Relaxed structures: La3AuS6

Biaxial strain was applied to La3AuS6 in the (001) plane. Positive strain is tensile. Indices refer to the conventional cell of the ordered crystal (P-1). The atoms and the rest of the lattice relaxed, so that the only stress is the imposed one.

La3AuS6 (P-1), relaxed in r2SCAN+SOC:
{"group": "P-1", "cell": {"a": 4.574, "b": 6.867, "c": 8.539, "alpha": 91.82, "beta": 102.86, "gamma": 94.79}, "sites": [["Au", "1b", 0, 0, 0.5], ["La", "1a", 0, 0, 0], ["La", "2i", 0.3704, 0.4608, 0.7243], ["S", "2i", 0.142, 0.2935, 0.3815], ["S", "2i", 0.1637, 0.8119, 0.3055], ["S", "2i", 0.4648, 0.7421, 0.9836]]}

La3AuS6 (P-1), relaxed in PBE0:
{"group": "P-1", "cell": {"a": 4.561, "b": 6.85, "c": 8.548, "alpha": 91.5, "beta": 102.72, "gamma": 94.52}, "sites": [["Au", "1b", 0, 0, 0.5], ["La", "1a", 0, 0, 0], ["La", "2i", 0.372, 0.461, 0.725], ["S", "2i", 0.1425, 0.295, 0.3845], ["S", "2i", 0.1585, 0.8121, 0.3046], ["S", "2i", 0.4652, 0.742, 0.9826]]}

La3AuS6 (P-1), -1.2% biaxial strain in the (001) plane, relaxed in HSE06:
{"group": "P-1", "cell": {"a": 4.509, "b": 6.767, "c": 8.664, "alpha": 91.25, "beta": 102.44, "gamma": 94.5}, "sites": [["Au", "1b", 0, 0, 0.5], ["La", "1a", 0, 0, 0], ["La", "2i", 0.3735, 0.4602, 0.7253], ["S", "2i", 0.1455, 0.2992, 0.3884], ["S", "2i", 0.1592, 0.8168, 0.3033], ["S", "2i", 0.4624, 0.7398, 0.9814]]}

La3AuS6 (P-1), -1.2% biaxial strain in the (001) plane, relaxed in PBEsol:
{"group": "P-1", "cell": {"a": 4.539, "b": 6.683, "c": 8.39, "alpha": 92.63, "beta": 103.13, "gamma": 94.81}, "sites": [["Au", "1b", 0, 0, 0.5], ["La", "1a", 0, 0, 0], ["La", "2i", 0.3656, 0.4627, 0.7224], ["S", "2i", 0.1428, 0.2911, 0.3744], ["S", "2i", 0.1724, 0.8071, 0.3052], ["S", "2i", 0.4674, 0.7432, 0.9887]]}

La3AuS6 (P-1), -1.2% biaxial strain in the (001) plane, relaxed in r2SCAN:
{"group": "P-1", "cell": {"a": 4.52, "b": 6.788, "c": 8.663, "alpha": 91.55, "beta": 102.62, "gamma": 94.8}, "sites": [["Au", "1b", 0, 0, 0.5], ["La", "1a", 0, 0, 0], ["La", "2i", 0.3715, 0.4599, 0.7247], ["S", "2i", 0.1454, 0.298, 0.3858], ["S", "2i", 0.165, 0.817, 0.304], ["S", "2i", 0.4614, 0.7399, 0.982]]}

La3AuS6 (P-1), -1.2% biaxial strain in the (001) plane, relaxed in r2SCAN+SOC:
{"group": "P-1", "cell": {"a": 4.519, "b": 6.785, "c": 8.662, "alpha": 91.52, "beta": 102.62, "gamma": 94.79}, "sites": [["Au", "1b", 0, 0, 0.5], ["La", "1a", 0, 0, 0], ["La", "2i", 0.372, 0.4599, 0.7247], ["S", "2i", 0.145, 0.2978, 0.3859], ["S", "2i", 0.1645, 0.8172, 0.3043], ["S", "2i", 0.4613, 0.7399, 0.9819]]}

La3AuS6 (P-1), -2.4% biaxial strain in the (001) plane, relaxed in HSE06:
{"group": "P-1", "cell": {"a": 4.454, "b": 6.684, "c": 8.787, "alpha": 90.97, "beta": 102.22, "gamma": 94.5}, "sites": [["Au", "1b", 0, 0, 0.5], ["La", "1a", 0, 0, 0], ["La", "2i", 0.3747, 0.4593, 0.7257], ["S", "2i", 0.1489, 0.3034, 0.3925], ["S", "2i", 0.16, 0.8223, 0.3022], ["S", "2i", 0.4596, 0.7374, 0.9799]]}

La3AuS6 (P-1), -2.4% biaxial strain in the (001) plane, relaxed in PBEsol:
{"group": "P-1", "cell": {"a": 4.484, "b": 6.601, "c": 8.531, "alpha": 92.34, "beta": 102.85, "gamma": 94.81}, "sites": [["Au", "1b", 0, 0, 0.5], ["La", "1a", 0, 0, 0], ["La", "2i", 0.3668, 0.461, 0.7232], ["S", "2i", 0.1468, 0.2966, 0.3801], ["S", "2i", 0.1734, 0.8139, 0.3035], ["S", "2i", 0.4637, 0.7404, 0.9867]]}

La3AuS6 (P-1), -2.4% biaxial strain in the (001) plane, relaxed in r2SCAN:
{"group": "P-1", "cell": {"a": 4.465, "b": 6.705, "c": 8.789, "alpha": 91.26, "beta": 102.41, "gamma": 94.8}, "sites": [["Au", "1b", 0, 0, 0.5], ["La", "1a", 0, 0, 0], ["La", "2i", 0.3729, 0.4588, 0.7252], ["S", "2i", 0.1487, 0.3023, 0.3902], ["S", "2i", 0.1657, 0.8226, 0.3028], ["S", "2i", 0.458, 0.7375, 0.9803]]}

La3AuS6 (P-1), -2.4% biaxial strain in the (001) plane, relaxed in r2SCAN+SOC:
{"group": "P-1", "cell": {"a": 4.464, "b": 6.702, "c": 8.788, "alpha": 91.23, "beta": 102.4, "gamma": 94.8}, "sites": [["Au", "1b", 0, 0, 0.5], ["La", "1a", 0, 0, 0], ["La", "2i", 0.3734, 0.4588, 0.7251], ["S", "2i", 0.1483, 0.3021, 0.3903], ["S", "2i", 0.1652, 0.8227, 0.3031], ["S", "2i", 0.458, 0.7375, 0.9802]]}

La3AuS6 (P-1), -3.6% biaxial strain in the (001) plane, relaxed in HSE06:
{"group": "P-1", "cell": {"a": 4.399, "b": 6.603, "c": 8.911, "alpha": 90.69, "beta": 102.04, "gamma": 94.51}, "sites": [["Au", "1b", 0, 0, 0.5], ["La", "1a", 0, 0, 0], ["La", "2i", 0.3759, 0.4583, 0.7261], ["S", "2i", 0.1524, 0.3075, 0.3966], ["S", "2i", 0.1607, 0.8281, 0.3012], ["S", "2i", 0.4568, 0.735, 0.9782]]}

La3AuS6 (P-1), -3.6% biaxial strain in the (001) plane, relaxed in PBEsol:
{"group": "P-1", "cell": {"a": 4.429, "b": 6.52, "c": 8.676, "alpha": 92.0, "beta": 102.62, "gamma": 94.81}, "sites": [["Au", "1b", 0, 0, 0.5], ["La", "1a", 0, 0, 0], ["La", "2i", 0.3679, 0.4593, 0.724], ["S", "2i", 0.1512, 0.3023, 0.386], ["S", "2i", 0.1742, 0.8209, 0.3021], ["S", "2i", 0.4602, 0.7376, 0.9846]]}

La3AuS6 (P-1), -3.6% biaxial strain in the (001) plane, relaxed in r2SCAN:
{"group": "P-1", "cell": {"a": 4.41, "b": 6.623, "c": 8.919, "alpha": 90.96, "beta": 102.25, "gamma": 94.81}, "sites": [["Au", "1b", 0, 0, 0.5], ["La", "1a", 0, 0, 0], ["La", "2i", 0.3742, 0.4577, 0.7257], ["S", "2i", 0.1522, 0.3067, 0.3946], ["S", "2i", 0.1661, 0.8285, 0.3018], ["S", "2i", 0.4547, 0.7351, 0.9784]]}

La3AuS6 (P-1), -3.6% biaxial strain in the (001) plane, relaxed in r2SCAN+SOC:
{"group": "P-1", "cell": {"a": 4.41, "b": 6.62, "c": 8.917, "alpha": 90.93, "beta": 102.24, "gamma": 94.8}, "sites": [["Au", "1b", 0, 0, 0.5], ["La", "1a", 0, 0, 0], ["La", "2i", 0.3747, 0.4577, 0.7257], ["S", "2i", 0.1518, 0.3065, 0.3948], ["S", "2i", 0.1656, 0.8287, 0.302], ["S", "2i", 0.4547, 0.7351, 0.9783]]}

La3AuS6 (P-1), -3.6% biaxial strain in the (001) plane, relaxed in PBE0:
{"group": "P-1", "cell": {"a": 4.397, "b": 6.604, "c": 8.914, "alpha": 90.67, "beta": 102.06, "gamma": 94.54}, "sites": [["Au", "1b", 0, 0, 0.5], ["La", "1a", 0, 0, 0], ["La", "2i", 0.3761, 0.4582, 0.7261], ["S", "2i", 0.1524, 0.3074, 0.3968], ["S", "2i", 0.1609, 0.8285, 0.3014], ["S", "2i", 0.4563, 0.7349, 0.978]]}

La3AuS6 (P-1), -3.6% biaxial strain in the (001) plane, other dimensions held, relaxed in HSE06:
{"group": "P-1", "cell": {"a": 4.4, "b": 6.602, "c": 8.529, "alpha": 91.44, "beta": 102.25, "gamma": 94.5}, "sites": [["Au", "1b", 0, 0, 0.5], ["La", "1a", 0, 0, 0], ["La", "2i", 0.3646, 0.4603, 0.7238], ["S", "2i", 0.1523, 0.2973, 0.3835], ["S", "2i", 0.177, 0.8188, 0.3045], ["S", "2i", 0.4623, 0.7379, 0.9827]]}

La3AuS6 (P-1), -3.6% biaxial strain in the (001) plane, other dimensions held, relaxed in PBEsol:
{"group": "P-1", "cell": {"a": 4.429, "b": 6.521, "c": 8.238, "alpha": 92.68, "beta": 102.97, "gamma": 94.81}, "sites": [["Au", "1b", 0, 0, 0.5], ["La", "1a", 0, 0, 0], ["La", "2i", 0.3544, 0.4642, 0.7198], ["S", "2i", 0.1512, 0.2868, 0.3675], ["S", "2i", 0.1907, 0.808, 0.3074], ["S", "2i", 0.4674, 0.7413, 0.9907]]}

La3AuS6 (P-1), -3.6% biaxial strain in the (001) plane, other dimensions held, relaxed in r2SCAN:
{"group": "P-1", "cell": {"a": 4.41, "b": 6.623, "c": 8.524, "alpha": 91.73, "beta": 102.42, "gamma": 94.8}, "sites": [["Au", "1b", 0, 0, 0.5], ["La", "1a", 0, 0, 0], ["La", "2i", 0.3627, 0.4601, 0.7232], ["S", "2i", 0.1515, 0.2959, 0.3807], ["S", "2i", 0.1824, 0.8188, 0.3053], ["S", "2i", 0.4611, 0.738, 0.9835]]}

La3AuS6 (P-1), -3.6% biaxial strain in the (001) plane, other dimensions held, relaxed in r2SCAN+SOC:
{"group": "P-1", "cell": {"a": 4.41, "b": 6.62, "c": 8.524, "alpha": 91.72, "beta": 102.41, "gamma": 94.79}, "sites": [["Au", "1b", 0, 0, 0.5], ["La", "1a", 0, 0, 0], ["La", "2i", 0.3632, 0.46, 0.7232], ["S", "2i", 0.1511, 0.2957, 0.3808], ["S", "2i", 0.1819, 0.8189, 0.3056], ["S", "2i", 0.4611, 0.738, 0.9834]]}
